Relaxed structures: Sn

Films of Sn with (100) faces were cut to different thicknesses. Each has the bulk's composition, and bare surfaces. The in-plane lattice was held at the bulk's, and all atoms relaxed.

The (100) surface of Sn (Imma), 5.8 Å film, relaxed in PBE (GPAW):
4
Lattice="3.2267 0 0 0 6.0529 0 0 0 15.8821" pbc="T T F"
Sn 0.805 0 6.596
Sn 0.808 3.026 6.596
Sn 2.421 0 9.286
Sn 2.419 3.026 9.286

The (100) surface of Sn (Imma), 8.6 Å film, relaxed in PBE (GPAW):
6
Lattice="3.2267 0 0 0 6.0529 0 0 0 18.7642" pbc="T T F"
Sn 0.645 0 6.595
Sn 0.968 3.026 6.595
Sn 2.153 0 9.382
Sn 2.687 3.026 9.382
Sn 0.645 0 12.17
Sn 0.968 3.026 12.17

The (100) surface of Sn (Imma), 11.5 Å film, relaxed in PBE (GPAW):
8
Lattice="3.2267 0 0 0 6.0529 0 0 0 21.6463" pbc="T T F"
Sn 0.809 0 6.616
Sn 0.804 3.026 6.616
Sn 2.416 0 9.366
Sn 2.424 3.026 9.366
Sn 0.81 0 12.281
Sn 0.803 3.026 12.281
Sn 2.418 0 15.03
Sn 2.422 3.026 15.03

The (100) surface of Sn (Imma), 14.4 Å film, relaxed in PBE (GPAW):
10
Lattice="3.2267 0 0 0 6.0529 0 0 0 24.5284" pbc="T T F"
Sn 0.9 0 6.628
Sn 0.713 3.026 6.628
Sn 2.574 0 9.385
Sn 2.266 3.026 9.385
Sn 0.814 0 12.264
Sn 0.8 3.026 12.264
Sn 2.574 0 15.144
Sn 2.266 3.026 15.144
Sn 0.9 0 17.9
Sn 0.713 3.026 17.9
